Relaxed structures: Sn2H2Cl4

Biaxial strain was applied to Sn2H2Cl4 in the (001) plane. Positive strain is tensile. Indices refer to the conventional cell of the ordered crystal (P21/c). The atoms and the rest of the lattice relaxed, so that the only stress is the imposed one.

Sn2H2Cl4 (P21/c), -1% biaxial strain in the (001) plane, relaxed in r2SCAN+rVV10:
{"group": "P2_1/c", "cell": {"a": 7.459, "b": 6.12, "c": 8.95, "beta": 106.68}, "sites": [["Cl", "4e", 0.2133, 0.599, 0.4511], ["Cl", "4e", 0.41, 0.1094, 0.6578], ["H", "4e", 0.1857, 0.0833, 0.2831], ["Sn", "4e", 0.1634, 0.5211, 0.9527]]}

Sn2H2Cl4 (P21/c), -1% biaxial strain in the (001) plane, relaxed in rVV10:
{"group": "P2_1/c", "cell": {"a": 7.518, "b": 6.221, "c": 8.678, "beta": 106.62}, "sites": [["Cl", "4e", 0.2125, 0.5994, 0.4505], ["Cl", "4e", 0.4117, 0.1185, 0.6618], ["H", "4e", 0.1899, 0.0803, 0.2717], ["Sn", "4e", 0.1643, 0.5193, 0.9491]]}

Sn2H2Cl4 (P21/c), +1% biaxial strain in the (001) plane, relaxed in r2SCAN+rVV10:
{"group": "P2_1/c", "cell": {"a": 7.609, "b": 6.243, "c": 8.72, "beta": 106.91}, "sites": [["Cl", "4e", 0.2128, 0.6078, 0.4537], ["Cl", "4e", 0.4062, 0.114, 0.6594], ["H", "4e", 0.1827, 0.0797, 0.2778], ["Sn", "4e", 0.1617, 0.5198, 0.9531]]}

Sn2H2Cl4 (P21/c), +1% biaxial strain in the (001) plane, relaxed in rVV10:
{"group": "P2_1/c", "cell": {"a": 7.67, "b": 6.346, "c": 8.469, "beta": 106.93}, "sites": [["Cl", "4e", 0.2118, 0.6087, 0.4522], ["Cl", "4e", 0.4084, 0.1226, 0.6638], ["H", "4e", 0.1868, 0.0774, 0.2669], ["Sn", "4e", 0.1626, 0.5176, 0.9498]]}

Sn2H2Cl4 (P21/c), +2% biaxial strain in the (001) plane, relaxed in r2SCAN+rVV10:
{"group": "P2_1/c", "cell": {"a": 7.684, "b": 6.305, "c": 8.618, "beta": 107.04}, "sites": [["Cl", "4e", 0.2125, 0.6124, 0.4547], ["Cl", "4e", 0.404, 0.1162, 0.6601], ["H", "4e", 0.1808, 0.0783, 0.2753], ["Sn", "4e", 0.1607, 0.5191, 0.9532]]}

Sn2H2Cl4 (P21/c), +2% biaxial strain in the (001) plane, relaxed in rVV10:
{"group": "P2_1/c", "cell": {"a": 7.746, "b": 6.409, "c": 8.373, "beta": 107.1}, "sites": [["Cl", "4e", 0.2118, 0.6134, 0.4528], ["Cl", "4e", 0.4063, 0.1245, 0.6646], ["H", "4e", 0.1847, 0.0762, 0.2643], ["Sn", "4e", 0.1616, 0.5168, 0.9499]]}

Sn2H2Cl4 (P21/c), +2% biaxial strain in the (001) plane, other dimensions held, relaxed in r2SCAN+rVV10:
{"group": "P2_1/c", "cell": {"a": 7.685, "b": 6.305, "c": 8.83, "beta": 107.1}, "sites": [["Cl", "4e", 0.2119, 0.6115, 0.4544], ["Cl", "4e", 0.4032, 0.1126, 0.6587], ["H", "4e", 0.181, 0.0789, 0.2813], ["Sn", "4e", 0.1607, 0.5201, 0.9545]]}

Sn2H2Cl4 (P21/c), +2% biaxial strain in the (001) plane, other dimensions held, relaxed in rVV10:
{"group": "P2_1/c", "cell": {"a": 7.746, "b": 6.409, "c": 8.585, "beta": 107.11}, "sites": [["Cl", "4e", 0.2113, 0.6123, 0.4532], ["Cl", "4e", 0.4052, 0.1208, 0.6632], ["H", "4e", 0.1848, 0.0766, 0.2708], ["Sn", "4e", 0.1617, 0.5181, 0.9514]]}
